Relaxed structures: Sn2Ge3Se5

Biaxial strain was applied to Sn2Ge3Se5 in the (001) plane. Positive strain is tensile. Indices refer to the conventional cell of the ordered crystal (Immm). On the cubic axes of the simpler crystal in which Ge and Sn aren't told apart, (001) is of the type {110}. The atoms and the rest of the lattice relaxed, so that the only stress is the imposed one.

Sn2Ge3Se5 (Immm), unstable to distortion according to a learned potential, relaxed in PBEsol (GPAW):
{"group": "Immm", "cell": {"a": 4.024, "b": 5.728, "c": 20.272}, "sites": [["Ge", "2a", 0, 0, 0], ["Ge", "4i", 0, 0, 0.4042], ["Se", "2d", 0, 0.5, 0], ["Se", "4j", 0, 0.5, 0.1917], ["Se", "4j", 0, 0.5, 0.4054], ["Sn", "4i", 0, 0, 0.1987]]}

Sn2Ge3Se5 (Immm), unstable to distortion according to a learned potential, relaxed in vdW-DF2 (VASP):
{"group": "Immm", "cell": {"a": 4.28, "b": 6.086, "c": 21.51}, "sites": [["Ge", "2a", 0, 0, 0], ["Ge", "4i", 0, 0, 0.4034], ["Se", "2d", 0, 0.5, 0], ["Se", "4j", 0, 0.5, 0.1925], ["Se", "4j", 0, 0.5, 0.4048], ["Sn", "4i", 0, 0, 0.1977]]}

Sn2Ge3Se5 (Immm), -3% biaxial strain in the (001) plane, relaxed in r2SCAN (VASP):
{"group": "Immm", "cell": {"a": 3.95, "b": 5.623, "c": 20.93}, "sites": [["Ge", "2a", 0, 0, 0], ["Ge", "4i", 0, 0, 0.4044], ["Se", "2d", 0, 0.5, 0], ["Se", "4j", 0, 0.5, 0.1907], ["Se", "4j", 0, 0.5, 0.4055], ["Sn", "4i", 0, 0, 0.1979]]}

Sn2Ge3Se5 (Immm), -3% biaxial strain in the (001) plane, relaxed in PBEsol (GPAW):
{"group": "Immm", "cell": {"a": 3.903, "b": 5.556, "c": 20.715}, "sites": [["Ge", "2a", 0, 0, 0], ["Ge", "4i", 0, 0, 0.4047], ["Se", "2d", 0, 0.5, 0], ["Se", "4j", 0, 0.5, 0.1902], ["Se", "4j", 0, 0.5, 0.4055], ["Sn", "4i", 0, 0, 0.199]]}

Sn2Ge3Se5 (Immm), -3% biaxial strain in the (001) plane, relaxed in vdW-DF2 (VASP):
{"group": "Immm", "cell": {"a": 4.151, "b": 5.903, "c": 21.945}, "sites": [["Ge", "2a", 0, 0, 0], ["Ge", "4i", 0, 0, 0.4037], ["Se", "2d", 0, 0.5, 0], ["Se", "4j", 0, 0.5, 0.1917], ["Se", "4j", 0, 0.5, 0.405], ["Sn", "4i", 0, 0, 0.1974]]}

Sn2Ge3Se5 (Immm), -1.5% biaxial strain in the (001) plane, relaxed in r2SCAN (VASP):
{"group": "Immm", "cell": {"a": 4.011, "b": 5.71, "c": 20.711}, "sites": [["Ge", "2a", 0, 0, 0], ["Ge", "4i", 0, 0, 0.4042], ["Se", "2d", 0, 0.5, 0], ["Se", "4j", 0, 0.5, 0.1913], ["Se", "4j", 0, 0.5, 0.4054], ["Sn", "4i", 0, 0, 0.1979]]}

Sn2Ge3Se5 (Immm), -1.5% biaxial strain in the (001) plane, relaxed in PBEsol (GPAW):
{"group": "Immm", "cell": {"a": 3.964, "b": 5.642, "c": 20.47}, "sites": [["Ge", "2a", 0, 0, 0], ["Ge", "4i", 0, 0, 0.4044], ["Se", "2d", 0, 0.5, 0], ["Se", "4j", 0, 0.5, 0.1912], ["Se", "4j", 0, 0.5, 0.4055], ["Sn", "4i", 0, 0, 0.1987]]}

Sn2Ge3Se5 (Immm), -1.5% biaxial strain in the (001) plane, relaxed in vdW-DF2 (VASP):
{"group": "Immm", "cell": {"a": 4.215, "b": 5.994, "c": 21.722}, "sites": [["Ge", "2a", 0, 0, 0], ["Ge", "4i", 0, 0, 0.4035], ["Se", "2d", 0, 0.5, 0], ["Se", "4j", 0, 0.5, 0.1921], ["Se", "4j", 0, 0.5, 0.4049], ["Sn", "4i", 0, 0, 0.1976]]}

Sn2Ge3Se5 (Immm), +1.5% biaxial strain in the (001) plane, relaxed in r2SCAN (VASP):
{"group": "Immm", "cell": {"a": 4.134, "b": 5.884, "c": 20.333}, "sites": [["Ge", "2a", 0, 0, 0], ["Ge", "4i", 0, 0, 0.4039], ["Se", "2d", 0, 0.5, 0], ["Se", "4j", 0, 0.5, 0.1922], ["Se", "4j", 0, 0.5, 0.4051], ["Sn", "4i", 0, 0, 0.1981]]}

Sn2Ge3Se5 (Immm), +1.5% biaxial strain in the (001) plane, relaxed in PBEsol (GPAW):
{"group": "Immm", "cell": {"a": 4.084, "b": 5.814, "c": 20.08}, "sites": [["Ge", "2a", 0, 0, 0], ["Ge", "4i", 0, 0, 0.404], ["Se", "2d", 0, 0.5, 0], ["Se", "4j", 0, 0.5, 0.192], ["Se", "4j", 0, 0.5, 0.4053], ["Sn", "4i", 0, 0, 0.1987]]}

Sn2Ge3Se5 (Immm), +1.5% biaxial strain in the (001) plane, relaxed in vdW-DF2 (VASP):
{"group": "Immm", "cell": {"a": 4.343, "b": 6.177, "c": 21.316}, "sites": [["Ge", "2a", 0, 0, 0], ["Ge", "4i", 0, 0, 0.4032], ["Se", "2d", 0, 0.5, 0], ["Se", "4j", 0, 0.5, 0.1928], ["Se", "4j", 0, 0.5, 0.4047], ["Sn", "4i", 0, 0, 0.1979]]}

Sn2Ge3Se5 (Immm), +3% biaxial strain in the (001) plane, relaxed in r2SCAN (VASP):
{"group": "Immm", "cell": {"a": 4.195, "b": 5.971, "c": 20.158}, "sites": [["Ge", "2a", 0, 0, 0], ["Ge", "4i", 0, 0, 0.4038], ["Se", "2d", 0, 0.5, 0], ["Se", "4j", 0, 0.5, 0.1924], ["Se", "4j", 0, 0.5, 0.405], ["Sn", "4i", 0, 0, 0.1982]]}

Sn2Ge3Se5 (Immm), +3% biaxial strain in the (001) plane, relaxed in PBEsol (GPAW):
{"group": "Immm", "cell": {"a": 4.145, "b": 5.9, "c": 19.896}, "sites": [["Ge", "2a", 0, 0, 0], ["Ge", "4i", 0, 0, 0.4039], ["Se", "2d", 0, 0.5, 0], ["Se", "4j", 0, 0.5, 0.1923], ["Se", "4j", 0, 0.5, 0.4052], ["Sn", "4i", 0, 0, 0.1987]]}

Sn2Ge3Se5 (Immm), +3% biaxial strain in the (001) plane, relaxed in vdW-DF2 (VASP):
{"group": "Immm", "cell": {"a": 4.408, "b": 6.268, "c": 21.133}, "sites": [["Ge", "2a", 0, 0, 0], ["Ge", "4i", 0, 0, 0.4031], ["Se", "2d", 0, 0.5, 0], ["Se", "4j", 0, 0.5, 0.193], ["Se", "4j", 0, 0.5, 0.4046], ["Sn", "4i", 0, 0, 0.1981]]}

Sn2Ge3Se5 (Immm), +3% biaxial strain in the (001) plane, other dimensions held, relaxed in r2SCAN (VASP):
{"group": "Immm", "cell": {"a": 4.195, "b": 5.971, "c": 20.518}, "sites": [["Ge", "2a", 0, 0, 0], ["Ge", "4i", 0, 0, 0.4037], ["Se", "2d", 0, 0.5, 0], ["Se", "4j", 0, 0.5, 0.1921], ["Se", "4j", 0, 0.5, 0.4051], ["Sn", "4i", 0, 0, 0.1978]]}

Sn2Ge3Se5 (Immm), +3% biaxial strain in the (001) plane, other dimensions held, relaxed in PBEsol (GPAW):
{"group": "Immm", "cell": {"a": 4.145, "b": 5.9, "c": 20.269}, "sites": [["Ge", "2a", 0, 0, 0], ["Ge", "4i", 0, 0, 0.4039], ["Se", "2d", 0, 0.5, 0], ["Se", "4j", 0, 0.5, 0.1921], ["Se", "4j", 0, 0.5, 0.4053], ["Sn", "4i", 0, 0, 0.1984]]}

Sn2Ge3Se5 (Immm), +3% biaxial strain in the (001) plane, other dimensions held, relaxed in vdW-DF2 (VASP):
{"group": "Immm", "cell": {"a": 4.408, "b": 6.268, "c": 21.512}, "sites": [["Ge", "2a", 0, 0, 0], ["Ge", "4i", 0, 0, 0.4031], ["Se", "2d", 0, 0.5, 0], ["Se", "4j", 0, 0.5, 0.1927], ["Se", "4j", 0, 0.5, 0.4047], ["Sn", "4i", 0, 0, 0.1976]]}
